Relaxed structures: Fe

In pure Fe, every Fe atom was replaced by Ti, Nb or Au. Each began in the structure of Fe, and the atoms and the lattice relaxed within its symmetry.

Fe (Im-3m), spin-polarized, relaxed in optB88-vdW (VASP):
{"group": "Im-3m", "cell": {"a": 2.82}, "sites": [["Fe", "2a", 0, 0, 0]]}

Ti (Im-3m), unstable to distortion according to a learned potential, relaxed in optB88-vdW (VASP):
{"group": "Im-3m", "cell": {"a": 3.232}, "sites": [["Ti", "2a", 0, 0, 0]]}

Ti (Im-3m), unstable to distortion according to a learned potential, relaxed in LDA (SIESTA):
{"group": "Im-3m", "cell": {"a": 3.175}, "sites": [["Ti", "2a", 0, 0, 0]]}

Nb (Im-3m), relaxed in optB88-vdW (VASP):
{"group": "Im-3m", "cell": {"a": 3.302}, "sites": [["Nb", "2a", 0, 0, 0]]}

Au (Im-3m), relaxed in optB88-vdW (VASP):
{"group": "Im-3m", "cell": {"a": 3.307}, "sites": [["Au", "2a", 0, 0, 0]]}
